Relaxed structures: MgMnIn4S8

In MgMnIn4S8, one S atom in 16 (next to 3 In and 1 Mg) was replaced by P, Cl or Sb. All runs used one cell of 28 atoms, in which the atoms and the lattice relaxed.

MgMnIn4S8 (R3m), spin-polarized, not the ground state, relaxed in r2SCAN:
{"group": "R3m", "cell": {"a": 7.652, "c": 18.528}, "sites": [["In", "3a", 0, 0, 0.761], ["In", "9b", 0.0085, 0.5042, 0.8814], ["Mg", "3a", 0, 0, 0.0004], ["Mn", "3a", 0, 0, 0.3757], ["S", "3a", 0, 0, 0.1345], ["S", "3a", 0, 0, 0.6241], ["S", "9b", 0.0283, 0.5141, 0.1313], ["S", "9b", 0.1768, 0.3537, 0.9617]]}

P substituting for S (next to 3 In and 1 Mg) in MgMnIn4S8 (R3m), 1 in 16, spin-polarized, not the ground state, relaxed in r2SCAN:
28
Lattice="3.8189 6.6145 0 7.6378 0 0 0 -4.4097 -12.3929" pbc="T T T"
Mg 3.819 2.205 -12.359
Mn 7.638 0 -11.568
In 3.819 -2.205 -10.68
S 1.754 -1.012 -9.99
S 5.884 -1.012 -9.99
S 7.638 2.025 -9.99
P 3.819 2.205 -9.855
In 7.638 -2.322 -8.435
In 5.627 1.161 -8.435
In 9.649 1.161 -8.435
S 7.638 0 -7.093
S 3.819 0.143 -6.782
S 5.604 3.236 -6.782
S 9.671 3.236 -6.782
Mg 7.638 4.41 -6.115
Mn 3.819 2.205 -5.394
In 7.638 0 -4.58
S 2.072 1.196 -3.783
S 5.566 1.196 -3.783
S 3.819 4.222 -3.783
S 7.638 4.41 -3.659
In 3.819 -0.058 -2.205
In 5.779 3.336 -2.205
In 9.497 3.336 -2.205
S 3.819 2.205 -0.838
S 7.638 2.355 -0.705
S 5.859 5.437 -0.705
S 9.417 5.437 -0.705

P substituting for S (next to 3 In and 1 Mg) in MgMnIn4S8 (R3m), 1 in 16, spin-polarized, not the ground state, relaxed in PBEsol:
28
Lattice="3.7927 6.5691 0 7.5853 0 0 0 -4.3794 -12.2973" pbc="T T T"
Mg 3.793 2.19 -12.276
Mn 7.585 0 -11.473
In 3.793 -2.19 -10.594
S 1.714 -0.989 -9.948
S 5.872 -0.989 -9.948
S 7.585 1.979 -9.948
P 3.793 2.19 -9.777
In 7.585 -2.299 -8.365
In 5.595 1.149 -8.365
In 9.576 1.149 -8.365
S 7.585 0 -7.048
S 3.793 0.169 -6.697
S 5.543 3.2 -6.697
S 9.628 3.2 -6.697
Mg 7.585 4.379 -6.075
Mn 3.793 2.19 -5.352
In 7.585 0 -4.531
S 2.088 1.205 -3.784
S 5.498 1.205 -3.784
S 3.793 4.159 -3.784
S 7.585 4.379 -3.63
In 3.793 -0.054 -2.188
In 5.736 3.312 -2.188
In 9.435 3.312 -2.188
S 3.793 2.19 -0.835
S 7.585 2.364 -0.668
S 5.84 5.387 -0.668
S 9.331 5.387 -0.668

Cl substituting for S (next to 3 In and 1 Mg) in MgMnIn4S8 (R3m), 1 in 16, spin-polarized, not the ground state, relaxed in r2SCAN:
28
Lattice="3.8414 6.6535 0 7.6828 0 0 0 -4.4357 -12.4493" pbc="T T T"
Mn 7.683 0 -11.639
In 3.841 -2.218 -10.732
Cl 3.841 2.218 -10.111
S 1.751 -1.011 -9.978
S 5.932 -1.011 -9.978
S 7.683 2.022 -9.978
In 7.683 -2.15 -8.354
In 5.821 1.075 -8.354
In 9.545 1.075 -8.354
S 3.841 0.156 -6.986
S 5.627 3.249 -6.986
S 9.739 3.249 -6.986
S 7.683 0 -6.896
Mg 3.841 -2.218 -6.223
Mn 3.841 2.218 -5.42
In 7.683 0 -4.342
S 2.097 1.21 -3.774
S 5.586 1.21 -3.774
S 3.841 4.232 -3.774
S 7.683 4.436 -3.733
In 3.841 -0.05 -2.223
In 5.805 3.352 -2.223
In 9.561 3.352 -2.223
S 3.841 2.218 -0.817
S 7.683 2.366 -0.718
S 5.89 5.471 -0.718
S 9.476 5.471 -0.718
Mg 7.683 0 -0.141

Cl substituting for S (next to 3 In and 1 Mg) in MgMnIn4S8 (R3m), 1 in 16, spin-polarized, not the ground state, relaxed in PBEsol:
28
Lattice="3.821 6.6182 0 7.642 0 0 0 -4.4121 -12.286" pbc="T T T"
Mn 7.642 0 -11.488
In 3.821 -2.206 -10.55
Cl 3.821 2.206 -9.973
S 1.708 -0.986 -9.88
S 5.934 -0.986 -9.88
S 7.642 1.972 -9.88
In 7.642 -2.134 -8.245
In 5.794 1.067 -8.245
In 9.49 1.067 -8.245
S 3.821 0.178 -6.877
S 5.577 3.22 -6.877
S 9.707 3.22 -6.877
S 7.642 0 -6.791
Mg 3.821 -2.206 -6.164
Mn 3.821 2.206 -5.343
In 7.642 0 -4.223
S 2.122 1.225 -3.758
S 5.52 1.225 -3.758
S 3.821 4.168 -3.758
S 7.642 4.412 -3.688
In 3.821 -0.044 -2.196
In 5.769 3.331 -2.196
In 9.515 3.331 -2.196
S 3.821 2.206 -0.791
S 7.642 2.374 -0.687
S 5.877 5.431 -0.687
S 9.407 5.431 -0.687
Mg 7.642 0 -0.16

Sb substituting for S (next to 3 In and 1 Mg) in MgMnIn4S8 (R3m), 1 in 16, spin-polarized, not the ground state, relaxed in r2SCAN:
28
Lattice="3.8368 6.6455 0 7.6736 0 0 0 -4.4303 -12.5959" pbc="T T T"
Mn 7.674 0 -11.719
In 3.837 -2.215 -10.852
Sb 3.837 2.215 -10.266
S 1.764 -1.019 -10.102
S 5.909 -1.019 -10.102
S 7.674 2.037 -10.102
In 7.674 -2.269 -8.435
In 5.709 1.134 -8.435
In 9.638 1.134 -8.435
S 7.674 0 -7.093
S 3.837 0.127 -6.914
S 5.646 3.259 -6.914
S 9.702 3.259 -6.914
Mg 7.674 4.43 -6.224
Mn 3.837 2.215 -5.461
In 7.674 0 -4.526
S 2.071 1.196 -3.798
S 5.603 1.196 -3.798
S 3.837 4.254 -3.798
S 7.674 4.43 -3.754
In 3.837 -0.067 -2.258
In 5.813 3.356 -2.258
In 9.534 3.356 -2.258
S 3.837 2.215 -0.831
S 7.674 2.396 -0.76
S 5.912 5.447 -0.76
S 9.435 5.447 -0.76
Mg 7.674 0 -0.463

Sb substituting for S (next to 3 In and 1 Mg) in MgMnIn4S8 (R3m), 1 in 16, spin-polarized, not the ground state, relaxed in PBEsol:
28
Lattice="3.8084 6.5964 0 7.6168 0 0 0 -4.3976 -12.4625" pbc="T T T"
Mn 7.617 0 -11.558
In 3.808 -2.199 -10.754
S 1.719 -0.993 -10.07
S 5.898 -0.993 -10.07
S 7.617 1.985 -10.07
Sb 3.808 2.199 -10.125
In 7.617 -2.262 -8.37
In 5.658 1.131 -8.37
In 9.576 1.131 -8.37
S 7.617 0 -7.064
S 3.808 0.166 -6.754
S 5.569 3.215 -6.754
S 9.665 3.215 -6.754
Mg 7.617 4.398 -6.135
Mn 3.808 2.199 -5.395
In 7.617 0 -4.515
S 2.092 1.208 -3.804
S 5.525 1.208 -3.804
S 3.808 4.181 -3.804
S 7.617 4.398 -3.693
In 3.808 -0.063 -2.226
In 5.767 3.329 -2.226
In 9.467 3.329 -2.226
S 3.808 2.199 -0.85
S 7.617 2.404 -0.705
S 5.89 5.394 -0.705
S 9.343 5.394 -0.705
Mg 7.617 0 -0.44
